Crystal record: Ba2CrO3F (P4/nmm)

The starting structure is a calculated one from the Open Quantum Materials Database.

Method
HSE06: hybrid DFT (our DFT code), gave the structure
r2SCAN: meta-GGA DFT (our DFT code), relaxed for itself
PET-OMat-S: machine-learned potential, relaxed for itself
r2SCAN+rVV10: meta-GGA DFT (our DFT code), at the HSE06 geometry

Computing times, on virtual CPUs of a shared AMD EPYC server
Method | k-points | One run
HSE06 (our DFT code) | 7×7×2 | 1.7 min on 6 CPUs
r2SCAN (our DFT code) | 7×7×2 | 1.9 min on 1 CPU
r2SCAN+rVV10 (our DFT code) | 7×7×2 | 55 s on 1 CPU
HISS (our DFT code) | 4×4×1 | 2.3 min on 1 CPU
PET-OMat-S | n/a | under 1 s on 1 CPU
PBEsol+DMFT (w2dynamics) | 10×10×2 | not given
One run is the wall time to compute the 14-atom cell from scratch, at fixed geometry with those k-points, plus any analysis of its bands, orbitals and charges, which differs between methods. DMFT's k-points and times are for primitive cells, which can have fewer atoms, and one run covers its bands and all the iterations of its loop.

Bulk Ba2CrO3F was computed with parallel spins. At its relaxed geometry under PBEsol, the lower of two antiparallel starts ends within 15 meV per magnetic atom, so the true order is left open.

Structure
The crystal is tetragonal, P4/nmm (No. 129, origin choice 1), with a = 3.978 Å, c = 13.757 Å. Its sites are O 2c (0, 1/2, 0.0940), 4f (0, 0, 0.2499); F 2c (0, 1/2, 0.4195); Cr 2c (0, 1/2, 0.2306); Ba 2c (1/2, 0, 0.1044), 2c (1/2, 0, 0.3758). Cr has 1 F at 2.60 and 5 O at 1.88 to 2.01 Å.

Stability
At 0 K, PBEsol in our DFT code finds no imaginary vibration at the zone centre.

Properties
Property | HSE06 | r2SCAN | PET-OMat-S | r2SCAN+rVV10
Band gap (eV) | 3.48 | 1.55 | n/a | 1.55
Formation energy (eV/atom) | −2.875 | −3.033 | n/a | n/a
Spin moment per atom (μB) | 0.43 | 0.43 | n/a | 0.43
Volume per atom (Å³) | 15.55 | 15.57 | 16.34 | n/a
Bulk modulus (GPa) | n/a | n/a | 85 | n/a
Harmonic-mean electron mass (m_e) | n/a | 0.661 | n/a | 0.662

The hybrid HISS in our DFT code disagrees on the band gap, giving 4.63 eV. Local-orbital WC in the program SIESTA disagrees on the band gap, giving 0.41 eV. Dynamical mean-field theory (PBEsol+DMFT in w2dynamics; U = 5.7 eV and J = 0.7 eV on Cr d; a static U of 12 eV on F p and 8 eV on O p) describes the paramagnet at 600 K. Such results depend on U and J, and a gap is typically 0.6 eV off. The paramagnet is an insulator, whose states are 75% Cr d just below the gap and 81% just above. It has a gap of about 2.4 eV and unscreened d moments of up to 2.9 μB.